Relaxed structures: B2NP

In B2NP, every P atom was replaced by As or Sb. Each began in the structure of B2NP, and the atoms and the lattice relaxed within its symmetry.

B2NP (P-6m2), unstable to distortion according to a learned potential, relaxed in r2SCAN+rVV10 (VASP):
{"group": "P-6m2", "cell": {"a": 2.909, "c": 7.192}, "sites": [["B", "1b", 0, 0, 0.5], ["B", "1e", "2/3", "1/3", 0], ["N", "1a", 0, 0, 0], ["P", "1d", "1/3", "2/3", 0.5]]}

B2NP (P-6m2), unstable to distortion according to a learned potential, relaxed in rev-vdW-DF2 (Quantum ESPRESSO):
{"group": "P-6m2", "cell": {"a": 2.924, "c": 7.155}, "sites": [["B", "1b", 0, 0, 0.5], ["B", "1e", "2/3", "1/3", 0], ["N", "1a", 0, 0, 0], ["P", "1d", "1/3", "2/3", 0.5]]}

B2NAs (P-6m2), unstable to distortion according to a learned potential, relaxed in r2SCAN+rVV10 (VASP):
{"group": "P-6m2", "cell": {"a": 3.037, "c": 7.287}, "sites": [["As", "1d", "1/3", "2/3", 0.5], ["B", "1b", 0, 0, 0.5], ["B", "1e", "2/3", "1/3", 0], ["N", "1a", 0, 0, 0]]}

B2NAs (P-6m2), unstable to distortion according to a learned potential, relaxed in rev-vdW-DF2 (Quantum ESPRESSO):
{"group": "P-6m2", "cell": {"a": 3.043, "c": 7.27}, "sites": [["As", "1d", "1/3", "2/3", 0.5], ["B", "1b", 0, 0, 0.5], ["B", "1e", "2/3", "1/3", 0], ["N", "1a", 0, 0, 0]]}

B2NAs (P-6m2), unstable to distortion according to a learned potential, relaxed in LDA (CP2K):
{"group": "P-6m2", "cell": {"a": 3.001, "c": 7.273}, "sites": [["As", "1d", "1/3", "2/3", 0.5], ["B", "1b", 0, 0, 0.5], ["B", "1e", "2/3", "1/3", 0], ["N", "1a", 0, 0, 0]]}

B2NSb (P-6m2), unstable to distortion according to a learned potential, relaxed in r2SCAN+rVV10 (VASP) (doubtful: two programs disagree under rev-vdW-DF2):
{"group": "P-6m2", "cell": {"a": 3.345, "c": 7.427}, "sites": [["B", "1b", 0, 0, 0.5], ["B", "1e", "2/3", "1/3", 0], ["N", "1a", 0, 0, 0], ["Sb", "1d", "1/3", "2/3", 0.5]]}

B2NSb (P-6m2), unstable to distortion according to a learned potential, relaxed in rev-vdW-DF2 (Quantum ESPRESSO) (doubtful: two programs disagree under rev-vdW-DF2):
{"group": "P-6m2", "cell": {"a": 3.354, "c": 7.393}, "sites": [["B", "1b", 0, 0, 0.5], ["B", "1e", "2/3", "1/3", 0], ["N", "1a", 0, 0, 0], ["Sb", "1d", "1/3", "2/3", 0.5]]}

B2NSb (P-6m2), unstable to distortion according to a learned potential, relaxed in LDA (ABINIT):
{"group": "P-6m2", "cell": {"a": 3.298, "c": 7.352}, "sites": [["B", "1b", 0, 0, 0.5], ["B", "1e", "2/3", "1/3", 0], ["N", "1a", 0, 0, 0], ["Sb", "1d", "1/3", "2/3", 0.5]]}

B2NAs (P-6m2), held on the lattice of B2NP, relaxed in r2SCAN+rVV10 (VASP):
{"group": "P-6m2", "cell": {"a": 2.909, "c": 7.192}, "sites": [["As", "1d", "1/3", "2/3", 0.5], ["B", "1b", 0, 0, 0.5], ["B", "1e", "2/3", "1/3", 0], ["N", "1a", 0, 0, 0]]}

B2NAs (P-6m2), held on the lattice of B2NP, relaxed in rev-vdW-DF2 (Quantum ESPRESSO):
{"group": "P-6m2", "cell": {"a": 2.924, "c": 7.156}, "sites": [["As", "1d", "1/3", "2/3", 0.5], ["B", "1b", 0, 0, 0.5], ["B", "1e", "2/3", "1/3", 0], ["N", "1a", 0, 0, 0]]}

B2NAs (P-6m2), held on the lattice of B2NP, relaxed in LDA (CP2K):
{"group": "P-6m2", "cell": {"a": 2.888, "c": 7.171}, "sites": [["As", "1d", "1/3", "2/3", 0.5], ["B", "1b", 0, 0, 0.5], ["B", "1e", "2/3", "1/3", 0], ["N", "1a", 0, 0, 0]]}
